Relaxed structures: Hf3RhCo2

Films of Hf3RhCo2 were cut with (110) or (101) faces. Each has the bulk's composition, and bare surfaces. Indices refer to the conventional cell of the ordered crystal (P4/mmm). On the cubic axes of the simpler crystal in which Co and Rh aren't told apart, (110) is of the type {110} and (101) is of the type {310}. The in-plane lattice was held at the bulk's, and all atoms relaxed.

Hf3RhCo2 (P4/mmm), spin-polarized, relaxed in PBEsol:
{"group": "P4/mmm", "cell": {"a": 3.125, "c": 9.626}, "sites": [["Co", "2h", 0.5, 0.5, 0.1638], ["Hf", "1a", 0, 0, 0], ["Hf", "2g", 0, 0, 0.3229], ["Rh", "1d", 0.5, 0.5, 0.5]]}

The (110) surface of Hf3RhCo2 (P4/mmm), 8.9 Å film, spin-polarized, relaxed in r2SCAN:
24
Lattice="9.5469 0 0 0 4.5374 0 0 0 19.6535" pbc="T T F"
Hf 3.137 2.269 6.372
Hf 6.41 2.269 6.372
Hf 0 2.269 6.453
Rh 4.773 0 6.607
Co 1.589 0 6.708
Co 7.958 0 6.708
Co 1.625 2.269 8.631
Co 7.922 2.269 8.631
Hf 0 0 8.705
Hf 3.134 0 8.682
Hf 6.413 0 8.682
Rh 4.773 2.269 8.659
Hf 0 2.269 10.949
Co 1.625 0 11.023
Rh 4.773 0 10.994
Co 7.922 0 11.023
Hf 3.134 2.269 10.972
Hf 6.413 2.269 10.972
Co 1.589 2.269 12.946
Co 7.958 2.269 12.946
Rh 4.773 2.269 13.046
Hf 0 0 13.201
Hf 3.137 0 13.282
Hf 6.41 0 13.282

The (110) surface of Hf3RhCo2 (P4/mmm), 8.9 Å film, spin-polarized, relaxed in PBEsol:
24
Lattice="9.6278 0 0 0 4.4182 0 0 0 19.6535" pbc="T T F"
Hf 3.151 2.209 6.428
Hf 6.477 2.209 6.428
Hf 0 2.209 6.529
Rh 4.814 0 6.657
Co 1.587 0 6.787
Co 8.041 0 6.787
Co 1.623 2.209 8.633
Co 8.005 2.209 8.633
Hf 0 0 8.739
Hf 3.136 0 8.708
Hf 6.492 0 8.708
Rh 4.814 2.209 8.692
Hf 0 2.209 10.915
Hf 3.136 2.209 10.946
Hf 6.492 2.209 10.946
Co 1.623 0 11.021
Rh 4.814 0 10.961
Co 8.005 0 11.021
Co 1.587 2.209 12.866
Co 8.041 2.209 12.866
Rh 4.814 2.209 12.996
Hf 0 0 13.124
Hf 3.151 0 13.225
Hf 6.477 0 13.225

The (101) surface of Hf3RhCo2 (P4/mmm), 11.9 Å film, spin-polarized, relaxed in r2SCAN:
24
Lattice="10.0717 0 0 0 3.2084 0 0 0 23.9418" pbc="T T F"
Hf 6.011 0 6.536
Co 0.964 1.604 6.671
Hf 9.138 0 7.389
Rh 4.272 1.604 7.583
Hf 2.075 0 8.279
Co 7.104 1.604 8.421
Co 0.061 1.604 9.427
Hf 5.154 0 9.537
Hf 8.139 0 10.435
Rh 3.074 1.604 10.48
Hf 1.045 0 11.385
Co 6.117 1.604 11.532
Co 9.135 1.604 12.41
Hf 4.136 0 12.556
Hf 7.113 0 13.507
Rh 2.107 1.604 13.461
Hf 0.026 0 14.405
Co 5.119 1.604 14.515
Co 8.149 1.604 15.521
Hf 3.105 0 15.662
Rh 0.908 1.604 16.359
Hf 6.114 0 16.553
Co 4.217 1.604 17.271
Hf 9.241 0 17.406

The (101) surface of Hf3RhCo2 (P4/mmm), 11.9 Å film, spin-polarized, relaxed in PBEsol:
24
Lattice="10.122 0 0 0 3.1241 0 0 0 23.9418" pbc="T T F"
Hf 6.138 0 6.619
Co 0.965 1.562 6.821
Hf 9.219 0 7.455
Rh 4.305 1.562 7.657
Hf 2.116 0 8.349
Co 7.203 1.562 8.323
Co 0.04 1.562 9.444
Hf 5.269 0 9.593
Hf 8.179 0 10.454
Rh 3.13 1.562 10.486
Hf 1.031 0 11.375
Co 6.099 1.562 11.662
Co 9.23 1.562 12.28
Hf 4.175 0 12.566
Hf 7.149 0 13.487
Rh 2.076 1.562 13.456
Hf 10.059 0 14.349
Co 5.167 1.562 14.498
Hf 3.091 0 15.593
Co 8.125 1.562 15.619
Rh 0.901 1.562 16.285
Hf 6.11 0 16.487
Co 4.241 1.562 17.12
Hf 9.191 0 17.323
